InGaAl2S6 (R3)

InGaAl2S6 was derived from InGaAl2O6 (R3; itself made from Al2O3 by substitution) by replacing O by S.

How was it computed?
PBEsol: plane-wave DFT (VASP), gave the structure
PBE0@PBE: hybrid DFT (GPAW), at the PBEsol geometry
MACE-MPA-0+D3(BJ): machine-learned potential, relaxed for itself

Computing times, on virtual CPUs of a shared server
Method | k-points | One run
PBEsol (VASP) | 5×5×5 | not given
revTPSS (VASP) | 5×5×5 | not given
PBE0@PBE (GPAW) | 3×3×3 | 2.6 min on 4 CPUs
MACE-MPA-0+D3(BJ) | n/a | under 1 s on 1 CPU
One run is the wall time to compute the 10-atom cell from scratch, at fixed geometry with those k-points, plus any analysis of its bands, orbitals and charges, which differs between methods.

The PBE0@PBE k-mesh misses a band edge, which was reached by a step of 0.17 eV along the PBEsol bands. The formation energy's elemental references include the S8 molecule.

Where are the atoms?
data_InGaAl2S6
_symmetry_space_group_name_H-M 'R3'
_symmetry_Int_Tables_number 146
_cell_length_a 6.184
_cell_length_b 6.184
_cell_length_c 16.657
_cell_angle_alpha 90
_cell_angle_beta 90
_cell_angle_gamma 120
loop_
_atom_site_label
_atom_site_fract_x
_atom_site_fract_y
_atom_site_fract_z
S1 0.3156 0.3042 0.2544
S2 0.388 0.0248 0.0841
Al1 0 0 0.3463
Al2 0 0 0.8509
Ga1 0 0 0.6469
In1 0 0 0.1404

What is known of its stability?
At 0 K, MACE-MPA-0+D3(BJ) finds no imaginary vibration in a supercell of 80 atoms.

What does the calculation predict?
Property | PBEsol | PBE0@PBE | MACE-MPA-0+D3(BJ)
Band gap (eV) | 1.63 | 3.34 | n/a
Formation energy (eV/atom) | −0.820 | n/a | −0.887
Volume per atom (Å³) | 18.39 | n/a | 18.38
Bulk modulus (GPa) | n/a | n/a | 96

In PBEsol the gap is indirect; the valence edge is mainly S p.